Relaxed structures: C16H28N2O2Zn

In C16H28N2O2Zn, every Zn atom was replaced by Cd or Hg. Each began in the structure of C16H28N2O2Zn, and the atoms and the lattice relaxed within its symmetry.

C16H28N2O2Zn (C2), relaxed in HSE06+D3 (VASP):
{"group": "C2", "cell": {"a": 21.272, "b": 5.651, "c": 17.418, "beta": 126.65}, "sites": [["C", "4c", 0.0424, 0.7122, 0.326], ["C", "4c", 0.0468, 0.2913, 0.1426], ["C", "4c", 0.0504, 0.8928, 0.3944], ["C", "4c", 0.0618, 0.0505, 0.8962], ["C", "4c", 0.0679, 0.1929, 0.8279], ["C", "4c", 0.1136, 0.047, 0.4386], ["C", "4c", 0.1156, 0.4641, 0.6068], ["C", "4c", 0.1172, 0.8637, 0.9438], ["C", "4c", 0.128, 0.1975, 0.2219], ["C", "4c", 0.1295, 0.7148, 0.0148], ["C", "4c", 0.1328, 0.2307, 0.5051], ["C", "4c", 0.1673, 0.3756, 0.7098], ["C", "4c", 0.1851, 0.3977, 0.2795], ["C", "4c", 0.1853, 0.5698, 0.7804], ["C", "4c", 0.1925, 0.5305, 0.0552], ["C", "4c", 0.2028, 0.3789, 0.5352], ["H", "4c", 0.012, 0.2016, 0.7568], ["H", "4c", 0.0141, 0.7323, 0.7438], ["H", "4c", 0.0272, 0.4148, 0.1726], ["H", "4c", 0.0433, 0.5351, 0.3519], ["H", "4c", 0.051, 0.3938, 0.0927], ["H", "4c", 0.0625, 0.5412, 0.5923], ["H", "4c", 0.0857, 0.3745, 0.8535], ["H", "4c", 0.0885, 0.7259, 0.3168], ["H", "4c", 0.1111, 0.1156, 0.8211], ["H", "4c", 0.1233, 0.0812, 0.2685], ["H", "4c", 0.1315, 0.6416, 0.7659], ["H", "4c", 0.1375, 0.2272, 0.7158], ["H", "4c", 0.1448, 0.6085, 0.5975], ["H", "4c", 0.1491, 0.0868, 0.19], ["H", "4c", 0.1525, 0.0289, 0.4185], ["H", "4c", 0.1555, 0.8374, 0.923], ["H", "4c", 0.1679, 0.3568, 0.0502], ["H", "4c", 0.1699, 0.4898, 0.3215], ["H", "4c", 0.1838, 0.5273, 0.2321], ["H", "4c", 0.1858, 0.5632, 0.5136], ["H", "4c", 0.2159, 0.7163, 0.7751], ["H", "4c", 0.22, 0.5258, 0.0188], ["H", "4c", 0.2219, 0.304, 0.726], ["H", "4c", 0.2224, 0.5061, 0.8541], ["H", "4c", 0.2298, 0.3139, 0.5024], ["H", "4c", 0.2374, 0.5655, 0.1311], ["H", "4c", 0.2452, 0.3346, 0.3295], ["H", "4c", 0.2466, 0.3776, 0.6128], ["N", "4c", 0.0091, 0.1008, 0.9098], ["N", "4c", 0.0929, 0.2747, 0.5384], ["O", "4c", 0.0038, 0.8877, 0.5943], ["O", "4c", 0.0923, 0.7187, 0.0516], ["Zn", "2a", 0, 0.9211, 0], ["Zn", "2b", 0, 0.0881, 0.5]]}

C16H28N2O2Zn (C2), relaxed in rVV10 (our DFT code):
{"group": "C2", "cell": {"a": 21.253, "b": 5.633, "c": 17.38, "beta": 126.77}, "sites": [["C", "4c", 0.0419, 0.7067, 0.3232], ["C", "4c", 0.0475, 0.2957, 0.1439], ["C", "4c", 0.0504, 0.8889, 0.3927], ["C", "4c", 0.0628, 0.0516, 0.8953], ["C", "4c", 0.0688, 0.1962, 0.8263], ["C", "4c", 0.1139, 0.0461, 0.4371], ["C", "4c", 0.1165, 0.4677, 0.6077], ["C", "4c", 0.1183, 0.8626, 0.9435], ["C", "4c", 0.1297, 0.1988, 0.2234], ["C", "4c", 0.131, 0.711, 0.0151], ["C", "4c", 0.1336, 0.232, 0.5041], ["C", "4c", 0.1687, 0.3745, 0.7114], ["C", "4c", 0.1878, 0.5693, 0.7838], ["C", "4c", 0.1881, 0.4006, 0.2812], ["C", "4c", 0.1947, 0.5249, 0.0559], ["C", "4c", 0.2042, 0.3828, 0.5346], ["H", "4c", 0.0125, 0.2031, 0.7542], ["H", "4c", 0.0159, 0.7243, 0.7467], ["H", "4c", 0.0284, 0.4199, 0.1751], ["H", "4c", 0.0446, 0.5272, 0.35], ["H", "4c", 0.0515, 0.3988, 0.0933], ["H", "4c", 0.0629, 0.545, 0.5933], ["H", "4c", 0.086, 0.3804, 0.8517], ["H", "4c", 0.0874, 0.7238, 0.3123], ["H", "4c", 0.1129, 0.1195, 0.8201], ["H", "4c", 0.1253, 0.0822, 0.271], ["H", "4c", 0.1339, 0.644, 0.7693], ["H", "4c", 0.138, 0.2252, 0.7168], ["H", "4c", 0.1464, 0.6134, 0.5991], ["H", "4c", 0.1499, 0.0862, 0.1903], ["H", "4c", 0.1529, 0.0279, 0.4165], ["H", "4c", 0.1569, 0.8361, 0.9225], ["H", "4c", 0.1698, 0.3483, 0.0492], ["H", "4c", 0.1731, 0.4966, 0.3233], ["H", "4c", 0.1867, 0.5689, 0.5127], ["H", "4c", 0.1868, 0.529, 0.2327], ["H", "4c", 0.2195, 0.7157, 0.7792], ["H", "4c", 0.2232, 0.5234, 0.0201], ["H", "4c", 0.2233, 0.301, 0.7272], ["H", "4c", 0.225, 0.5025, 0.858], ["H", "4c", 0.2314, 0.3176, 0.5016], ["H", "4c", 0.2396, 0.5575, 0.133], ["H", "4c", 0.2485, 0.382, 0.613], ["H", "4c", 0.2485, 0.3354, 0.3318], ["N", "4c", 0.0095, 0.1029, 0.9092], ["N", "4c", 0.0932, 0.2768, 0.5378], ["O", "4c", 0.0045, 0.8818, 0.5957], ["O", "4c", 0.0933, 0.7135, 0.0526], ["Zn", "2a", 0, 0.922, 0], ["Zn", "2b", 0, 0.088, 0.5]]}

C16H28N2O2Zn (C2), relaxed in r2SCAN+D3(BJ) (our DFT code):
{"group": "C2", "cell": {"a": 21.202, "b": 5.651, "c": 17.342, "beta": 126.8}, "sites": [["C", "4c", 0.0413, 0.7122, 0.3247], ["C", "4c", 0.0468, 0.2932, 0.1419], ["C", "4c", 0.05, 0.8931, 0.3939], ["C", "4c", 0.062, 0.0507, 0.8958], ["C", "4c", 0.0674, 0.1939, 0.8268], ["C", "4c", 0.1138, 0.0474, 0.4383], ["C", "4c", 0.1149, 0.4654, 0.6065], ["C", "4c", 0.1171, 0.8624, 0.9432], ["C", "4c", 0.1283, 0.1969, 0.2221], ["C", "4c", 0.1293, 0.7136, 0.0148], ["C", "4c", 0.1329, 0.232, 0.5048], ["C", "4c", 0.1679, 0.3746, 0.71], ["C", "4c", 0.1863, 0.3967, 0.2802], ["C", "4c", 0.1868, 0.5681, 0.7819], ["C", "4c", 0.1925, 0.528, 0.0558], ["C", "4c", 0.203, 0.3822, 0.5353], ["H", "4c", 0.011, 0.2022, 0.7555], ["H", "4c", 0.0157, 0.7327, 0.7453], ["H", "4c", 0.0275, 0.4181, 0.172], ["H", "4c", 0.0424, 0.535, 0.3507], ["H", "4c", 0.0515, 0.3933, 0.0917], ["H", "4c", 0.0614, 0.5391, 0.5927], ["H", "4c", 0.0851, 0.3757, 0.8523], ["H", "4c", 0.0873, 0.7258, 0.3148], ["H", "4c", 0.1107, 0.1172, 0.8196], ["H", "4c", 0.123, 0.0818, 0.2687], ["H", "4c", 0.133, 0.6411, 0.7672], ["H", "4c", 0.138, 0.2258, 0.716], ["H", "4c", 0.1435, 0.6115, 0.5971], ["H", "4c", 0.149, 0.0851, 0.1898], ["H", "4c", 0.1529, 0.0284, 0.4183], ["H", "4c", 0.1552, 0.8346, 0.922], ["H", "4c", 0.1674, 0.3546, 0.0506], ["H", "4c", 0.171, 0.4901, 0.3219], ["H", "4c", 0.185, 0.5652, 0.5116], ["H", "4c", 0.185, 0.5249, 0.2321], ["H", "4c", 0.2181, 0.7134, 0.7769], ["H", "4c", 0.2202, 0.5223, 0.0195], ["H", "4c", 0.2222, 0.3034, 0.7251], ["H", "4c", 0.224, 0.5027, 0.8559], ["H", "4c", 0.2312, 0.3156, 0.504], ["H", "4c", 0.2375, 0.563, 0.1322], ["H", "4c", 0.2463, 0.386, 0.6135], ["H", "4c", 0.2466, 0.3328, 0.3306], ["N", "4c", 0.0096, 0.1022, 0.9107], ["N", "4c", 0.0921, 0.2759, 0.5375], ["O", "4c", 0.0043, 0.8888, 0.5946], ["O", "4c", 0.0919, 0.7193, 0.0517], ["Zn", "2a", 0, 0.9233, 0], ["Zn", "2b", 0, 0.0894, 0.5]]}

C16H28N2O2Zn (C2), relaxed in r2SCAN+rVV10 (our DFT code):
{"group": "C2", "cell": {"a": 21.178, "b": 5.638, "c": 17.315, "beta": 126.86}, "sites": [["C", "4c", 0.0413, 0.7107, 0.3244], ["C", "4c", 0.0467, 0.2942, 0.1419], ["C", "4c", 0.05, 0.8923, 0.3937], ["C", "4c", 0.0622, 0.0506, 0.8959], ["C", "4c", 0.0676, 0.1937, 0.8265], ["C", "4c", 0.114, 0.0469, 0.4383], ["C", "4c", 0.1144, 0.4665, 0.6062], ["C", "4c", 0.1172, 0.8614, 0.9433], ["C", "4c", 0.1285, 0.1969, 0.2219], ["C", "4c", 0.1295, 0.7127, 0.0152], ["C", "4c", 0.133, 0.2323, 0.5047], ["C", "4c", 0.1677, 0.3755, 0.7099], ["C", "4c", 0.1864, 0.5693, 0.7819], ["C", "4c", 0.1866, 0.3969, 0.2806], ["C", "4c", 0.1928, 0.5264, 0.0565], ["C", "4c", 0.2032, 0.3831, 0.5355], ["H", "4c", 0.0108, 0.2022, 0.755], ["H", "4c", 0.0158, 0.732, 0.746], ["H", "4c", 0.0276, 0.4193, 0.1723], ["H", "4c", 0.042, 0.533, 0.3504], ["H", "4c", 0.0512, 0.395, 0.0914], ["H", "4c", 0.0607, 0.5395, 0.5923], ["H", "4c", 0.0854, 0.3762, 0.8522], ["H", "4c", 0.0876, 0.7235, 0.315], ["H", "4c", 0.1108, 0.1162, 0.8192], ["H", "4c", 0.1232, 0.0801, 0.2684], ["H", "4c", 0.1323, 0.6413, 0.7672], ["H", "4c", 0.1379, 0.2255, 0.7159], ["H", "4c", 0.1429, 0.6138, 0.5967], ["H", "4c", 0.149, 0.0858, 0.1891], ["H", "4c", 0.1532, 0.0278, 0.4183], ["H", "4c", 0.1554, 0.8328, 0.922], ["H", "4c", 0.1677, 0.3527, 0.0518], ["H", "4c", 0.1716, 0.4887, 0.3232], ["H", "4c", 0.1849, 0.5271, 0.2326], ["H", "4c", 0.1851, 0.5666, 0.5116], ["H", "4c", 0.2173, 0.7159, 0.7766], ["H", "4c", 0.2205, 0.5196, 0.02], ["H", "4c", 0.2224, 0.305, 0.7252], ["H", "4c", 0.2239, 0.5043, 0.8562], ["H", "4c", 0.2317, 0.3158, 0.5045], ["H", "4c", 0.2381, 0.5625, 0.1331], ["H", "4c", 0.2465, 0.3873, 0.6141], ["H", "4c", 0.2472, 0.3329, 0.3307], ["N", "4c", 0.0099, 0.1027, 0.9109], ["N", "4c", 0.0919, 0.2765, 0.5371], ["O", "4c", 0.0045, 0.8882, 0.5949], ["O", "4c", 0.0921, 0.7191, 0.0522], ["Zn", "2a", 0, 0.9233, 0], ["Zn", "2b", 0, 0.0887, 0.5]]}

C16H28N2O2Hg (C2), relaxed in rVV10 (our DFT code):
{"group": "C2", "cell": {"a": 22.322, "b": 4.424, "c": 19.86, "beta": 119.73}, "sites": [["C", "4c", 0.0385, 0.3539, 0.1544], ["C", "4c", 0.0565, 0.6965, 0.3476], ["C", "4c", 0.0592, 0.9068, 0.4097], ["C", "4c", 0.0676, 0.0503, 0.8963], ["C", "4c", 0.0727, 0.1504, 0.8259], ["C", "4c", 0.1059, 0.1758, 0.2006], ["C", "4c", 0.1203, 0.8499, 0.9472], ["C", "4c", 0.1245, 0.0325, 0.4618], ["C", "4c", 0.1324, 0.7064, 0.0165], ["C", "4c", 0.1375, 0.5631, 0.6194], ["C", "4c", 0.1465, 0.2322, 0.5255], ["C", "4c", 0.1536, 0.3848, 0.6929], ["C", "4c", 0.1649, 0.3747, 0.2588], ["C", "4c", 0.1791, 0.5915, 0.7638], ["C", "4c", 0.1967, 0.511, 0.0586], ["C", "4c", 0.2234, 0.3014, 0.5688], ["H", "4c", 0.0026, 0.6395, 0.3063], ["H", "4c", 0.0225, 0.4519, 0.1938], ["H", "4c", 0.026, 0.095, 0.7711], ["H", "4c", 0.0476, 0.5421, 0.1246], ["H", "4c", 0.0804, 0.3963, 0.8272], ["H", "4c", 0.0804, 0.8019, 0.3166], ["H", "4c", 0.0848, 0.4861, 0.374], ["H", "4c", 0.097, 0.9871, 0.2307], ["H", "4c", 0.0996, 0.7396, 0.6103], ["H", "4c", 0.1064, 0.2653, 0.6823], ["H", "4c", 0.1166, 0.04, 0.826], ["H", "4c", 0.1198, 0.0723, 0.1597], ["H", "4c", 0.141, 0.7692, 0.7529], ["H", "4c", 0.1529, 0.4736, 0.3014], ["H", "4c", 0.1585, 0.7998, 0.9299], ["H", "4c", 0.1657, 0.9595, 0.4513], ["H", "4c", 0.1752, 0.5604, 0.229], ["H", "4c", 0.1823, 0.2883, 0.0705], ["H", "4c", 0.1838, 0.6786, 0.6265], ["H", "4c", 0.1877, 0.4649, 0.8154], ["H", "4c", 0.1923, 0.2086, 0.7037], ["H", "4c", 0.2126, 0.243, 0.2908], ["H", "4c", 0.2243, 0.4809, 0.0261], ["H", "4c", 0.228, 0.7027, 0.7778], ["H", "4c", 0.2318, 0.6163, 0.1149], ["H", "4c", 0.2327, 0.5396, 0.5607], ["H", "4c", 0.2465, 0.2635, 0.6314], ["H", "4c", 0.2495, 0.6583, 0.4525], ["Hg", "2a", 0, 0.0996, 0], ["Hg", "2b", 0, 0.3273, 0.5], ["N", "4c", 0.0161, 0.161, 0.9046], ["N", "4c", 0.1074, 0.3694, 0.5497], ["O", "4c", 0.0028, 0.9492, 0.4097], ["O", "4c", 0.0953, 0.7257, 0.0488]]}

C16H28N2O2Hg (C2), relaxed in r2SCAN+D3(BJ) (our DFT code):
{"group": "C2", "cell": {"a": 22.286, "b": 4.48, "c": 19.791, "beta": 120.27}, "sites": [["C", "4c", 0.0359, 0.358, 0.1521], ["C", "4c", 0.0537, 0.689, 0.3494], ["C", "4c", 0.0575, 0.9016, 0.4108], ["C", "4c", 0.0681, 0.05, 0.8987], ["C", "4c", 0.0732, 0.1454, 0.8285], ["C", "4c", 0.1036, 0.1855, 0.1997], ["C", "4c", 0.1196, 0.8476, 0.9492], ["C", "4c", 0.1234, 0.0231, 0.4627], ["C", "4c", 0.1306, 0.7085, 0.0183], ["C", "4c", 0.1366, 0.5602, 0.6166], ["C", "4c", 0.1454, 0.2248, 0.5252], ["C", "4c", 0.1517, 0.393, 0.6907], ["C", "4c", 0.1619, 0.3827, 0.2587], ["C", "4c", 0.1776, 0.6028, 0.7604], ["C", "4c", 0.1934, 0.5081, 0.0608], ["C", "4c", 0.2223, 0.2922, 0.5691], ["H", "4c", 0.0002, 0.6321, 0.6913], ["H", "4c", 0.0192, 0.4541, 0.1906], ["H", "4c", 0.0258, 0.0959, 0.7735], ["H", "4c", 0.045, 0.5429, 0.1225], ["H", "4c", 0.077, 0.7883, 0.3176], ["H", "4c", 0.0821, 0.3856, 0.8302], ["H", "4c", 0.0824, 0.4843, 0.3769], ["H", "4c", 0.0945, 0.9996, 0.2293], ["H", "4c", 0.0995, 0.7377, 0.606], ["H", "4c", 0.1039, 0.2812, 0.6798], ["H", "4c", 0.1162, 0.0316, 0.8284], ["H", "4c", 0.1181, 0.0848, 0.1597], ["H", "4c", 0.1398, 0.7804, 0.7475], ["H", "4c", 0.1492, 0.4776, 0.3007], ["H", "4c", 0.1573, 0.7918, 0.9321], ["H", "4c", 0.1644, 0.9461, 0.4529], ["H", "4c", 0.1718, 0.5662, 0.2293], ["H", "4c", 0.1771, 0.2938, 0.0724], ["H", "4c", 0.1835, 0.6677, 0.6241], ["H", "4c", 0.1857, 0.486, 0.8127], ["H", "4c", 0.1897, 0.2159, 0.7029], ["H", "4c", 0.21, 0.2563, 0.2917], ["H", "4c", 0.2207, 0.4709, 0.0288], ["H", "4c", 0.2267, 0.7072, 0.7743], ["H", "4c", 0.2291, 0.6091, 0.1174], ["H", "4c", 0.2316, 0.5236, 0.5594], ["H", "4c", 0.245, 0.263, 0.6319], ["H", "4c", 0.2495, 0.1459, 0.5495], ["Hg", "2a", 0, 0.1072, 0], ["Hg", "2b", 0, 0.3228, 0.5], ["N", "4c", 0.0177, 0.1658, 0.9073], ["N", "4c", 0.1062, 0.3647, 0.548], ["O", "4c", 0.0018, 0.9503, 0.4106], ["O", "4c", 0.0936, 0.7363, 0.0496]]}

C16H28N2O2Hg (C2), relaxed in r2SCAN+rVV10 (our DFT code):
{"group": "C2", "cell": {"a": 22.285, "b": 4.441, "c": 19.779, "beta": 120.17}, "sites": [["C", "4c", 0.0357, 0.3615, 0.1522], ["C", "4c", 0.0531, 0.6869, 0.3489], ["C", "4c", 0.0572, 0.9004, 0.4107], ["C", "4c", 0.0682, 0.0505, 0.8988], ["C", "4c", 0.0736, 0.1465, 0.8286], ["C", "4c", 0.1033, 0.1872, 0.1992], ["C", "4c", 0.1196, 0.8459, 0.9494], ["C", "4c", 0.1232, 0.0215, 0.4626], ["C", "4c", 0.1299, 0.7047, 0.0181], ["C", "4c", 0.1366, 0.5638, 0.6166], ["C", "4c", 0.1453, 0.2251, 0.5251], ["C", "4c", 0.1514, 0.3932, 0.6904], ["C", "4c", 0.162, 0.385, 0.2581], ["C", "4c", 0.1778, 0.6025, 0.7606], ["C", "4c", 0.1928, 0.5036, 0.0612], ["C", "4c", 0.2222, 0.2915, 0.5692], ["H", "4c", 0.0009, 0.6283, 0.6913], ["H", "4c", 0.0191, 0.4568, 0.191], ["H", "4c", 0.0265, 0.0951, 0.7735], ["H", "4c", 0.0445, 0.5492, 0.1225], ["H", "4c", 0.0757, 0.7892, 0.3165], ["H", "4c", 0.0823, 0.3893, 0.8302], ["H", "4c", 0.0823, 0.4807, 0.376], ["H", "4c", 0.0944, 0.9987, 0.2288], ["H", "4c", 0.0995, 0.7434, 0.6062], ["H", "4c", 0.1034, 0.2818, 0.6793], ["H", "4c", 0.1169, 0.0324, 0.8289], ["H", "4c", 0.1175, 0.0863, 0.1586], ["H", "4c", 0.1404, 0.7832, 0.7483], ["H", "4c", 0.1494, 0.482, 0.3003], ["H", "4c", 0.1576, 0.7901, 0.9326], ["H", "4c", 0.1642, 0.9427, 0.4528], ["H", "4c", 0.1721, 0.5695, 0.2286], ["H", "4c", 0.1766, 0.2879, 0.0734], ["H", "4c", 0.1836, 0.6721, 0.6242], ["H", "4c", 0.1857, 0.4832, 0.8127], ["H", "4c", 0.189, 0.2131, 0.702], ["H", "4c", 0.2098, 0.2558, 0.291], ["H", "4c", 0.2203, 0.4642, 0.0294], ["H", "4c", 0.2271, 0.7064, 0.7746], ["H", "4c", 0.2283, 0.6082, 0.1175], ["H", "4c", 0.2318, 0.5248, 0.5594], ["H", "4c", 0.2447, 0.2625, 0.6321], ["H", "4c", 0.2493, 0.1425, 0.5498], ["Hg", "2a", 0, 0.1098, 0], ["Hg", "2b", 0, 0.3262, 0.5], ["N", "4c", 0.0178, 0.1677, 0.9073], ["N", "4c", 0.1061, 0.3676, 0.5478], ["O", "4c", 0.0016, 0.9506, 0.4107], ["O", "4c", 0.0924, 0.7313, 0.0488]]}
